Computed properties of AuLi2Cl3 (Cmcm)

AuLi2Cl3 was built from AuCu2Cl3 (Cmc21; itself made from CuCl by substitution) by replacing Cu by Li.

The geometry is from PBEsol (GPAW, 550 eV cutoff) under symmetry constraints. Values from the machine-learned potential SevenNet-0 follow a separate relaxation.

Computing times, on virtual CPUs of a shared server
Method | k-points | One run
PBEsol (GPAW) | 7×5×7 | 13 min on 2 CPUs
SevenNet-0 | n/a | under 1 s on 1 CPU
One run is the wall time to compute the 12-atom cell from scratch, at fixed geometry with those k-points, plus any analysis of its bands, orbitals and charges, which differs between methods.

An atom moved by 1.1 Å as the cell relaxed, so its bonds may not be those that it was built with. A machine-learned potential finds that this structure, once disturbed, distorts and gains at least 53 meV per atom. In PBEsol, the valence edge lies off the points of symmetry and was only roughly located, which at times puts the hole mass 10% or more off.

{"space_group": "Cmcm (No. 63)", "abc_angstrom": [3.639, 20.208, 6.012], "angles": [90, 90, 90], "sites": [["Cl", "4c", 0, 0.2261, 0.75], ["Cl", "4c", 0, 0.1271, 0.25], ["Cl", "4c", 0, 0.4217, 0.25], ["Li", "8f", 0, 0.3259, 0.0014], ["Au", "4c", 0, 0.0095, 0.25]]}

At 0 K, SevenNet-0 finds it unstable, with imaginary vibration at the zone centre (down to 97i cm⁻¹).

Property | Method and value
Band gap (eV) | PBEsol gives 1.70
Formation energy (eV/atom) | PBEsol gives −1.237, SevenNet-0 gives −1.257
Volume per atom (Å³) | PBEsol gives 18.42, SevenNet-0 gives 19.72
Harmonic-mean electron mass (m_e) | PBEsol gives 0.595
Harmonic-mean hole mass (m_e) | PBEsol gives 1.05

In PBEsol the gap is indirect; the valence edge is mainly Au d. Local-orbital revPBE+D3 in the program SIESTA disagrees on the harmonic-mean hole mass, giving 1.56 m_e.